Orthorhombic Rb2Li2SeS from first principles

Rb2Li2SeS was derived from RbLiSe (P4/nmm) by making a 3 + 3 superlattice of Se and S (100) planes (on the ordered crystal's own axes).

How was it computed?
Structure relaxed by r2SCAN in the program VASP. Also run on that structure: the hybrid HSE06@PBE (GPAW). Relaxed separately: PBEsol (GPAW).

Computing times, on virtual CPUs of a shared server
Method | k-points | One run
r2SCAN (VASP) | 5×3×2 | not given
r2SCAN (GPAW) | 5×3×2 | 3.2 min on 4 CPUs
PBEsol (GPAW) | 5×3×2 | 1.7 min on 2 CPUs
SCAN (GPAW) | 5×3×2 | 2.1 min on 6 CPUs
HSE06@PBE (GPAW) | 3×2×1 | 39 s on 4 CPUs
One run is the wall time to compute the 18-atom cell from scratch, at fixed geometry with those k-points, plus any analysis of its bands, orbitals and charges, which differs between methods.

The formation energy's elemental references include the S8 molecule.

Where are the atoms?
The crystal is orthorhombic (Pmm2). Its primitive cell in POSCAR format:
Rb2Li2SeS
1.0
4.5054 0 0
0 7.394 0
0 0 13.5215
Li S Se Rb
6 3 3 6
Direct
0 0.9973 0.0087
0 0.9977 0.3333
0 0.9973 0.6579
0.5 0.9988 0.174
0.5 0.9988 0.4926
0.5 0.9976 0.8333
0 0.8255 0.1712
0 0.8255 0.4954
0.5 0.1726 0.3333
0 0.8173 0.8333
0.5 0.1807 0.0046
0.5 0.1807 0.6621
0.5 0.6618 0.0065
0.5 0.6606 0.3333
0.5 0.6618 0.6601
0 0.3432 0.1736
0 0.3432 0.4931
0 0.3394 0.8333

What does the calculation predict?
Property | r2SCAN | HSE06@PBE | PBEsol
Band gap (eV) | 3.14 | 3.45 | 2.54
Formation energy (eV/atom) | −1.400 | n/a | −1.210
Volume per atom (Å³) | 25.02 | n/a | 24.40
Harmonic-mean electron mass (m_e) | 0.321 | n/a | 0.281
Harmonic-mean hole mass (m_e) | 1.14 | n/a | 1.03

In r2SCAN the gap is indirect; the valence edge is mainly Se p; the conduction edge is mainly Rb s and S s.

What is known of its stability?
At 0 K, the machine-learned potential PET-OMat-S finds no imaginary vibration in a supercell of 72 atoms.